Crystal record: TiNbCu2Al4 (P-4m2)

This crystal was built from TiTaRu2Al4 (P-4m2; itself made from TiTaAl6 by substitution) by replacing Ta by Nb, then replacing Ru by Cu.

Structure relaxed by PBE in the program Quantum ESPRESSO. Relaxed separately: the machine-learned potential PET-OMAD-S and revPBE (VASP).

Computing times, on virtual CPUs of a shared server
Method | k-points | One run
PBE (Quantum ESPRESSO) | 9×9×5 | 84 s on 6 CPUs
revPBE (VASP) | 9×9×5 | not given
LAK (VASP) | 9×9×5 | not given
PET-OMAD-S | n/a | under 1 s on 1 CPU
One run is the wall time to compute the 8-atom cell from scratch, at fixed geometry with those k-points, plus any analysis of its bands, orbitals and charges, which differs between methods.

The cell's proportions changed by 22% as it relaxed. The density of states is a broadened average over interpolated bands, and can be 20% or more from the value at the Fermi level itself.

data_TiNbCu2Al4
_symmetry_space_group_name_H-M 'P-4m2'
_symmetry_Int_Tables_number 115
_cell_length_a 3.795
_cell_length_b 3.795
_cell_length_c 8.425
_cell_angle_alpha 90
_cell_angle_beta 90
_cell_angle_gamma 90
loop_
_atom_site_label
_atom_site_fract_x
_atom_site_fract_y
_atom_site_fract_z
Al1 0.5 0.5 0
Al2 0 0 0.5
Al3 0.5 0 0.2508
Ti1 0.5 0.5 0.5
Cu1 0 0.5 0.2585
Nb1 0 0 0

Property | Method and value
Formation energy (eV/atom) | PBE gives −0.205, PET-OMAD-S gives −0.222, revPBE gives −0.200
Volume per atom (Å³) | PBE gives 15.16, PET-OMAD-S gives 14.76, revPBE gives 15.50
Bulk modulus (GPa) | PET-OMAD-S gives 128
Density of states within 0.4 eV of E_F (states/eV per atom) | PBE gives 0.76, revPBE gives 0.78

It has no band gap in PBE.

At 0 K, PET-OMAD-S finds no imaginary vibration in a supercell of 32 atoms.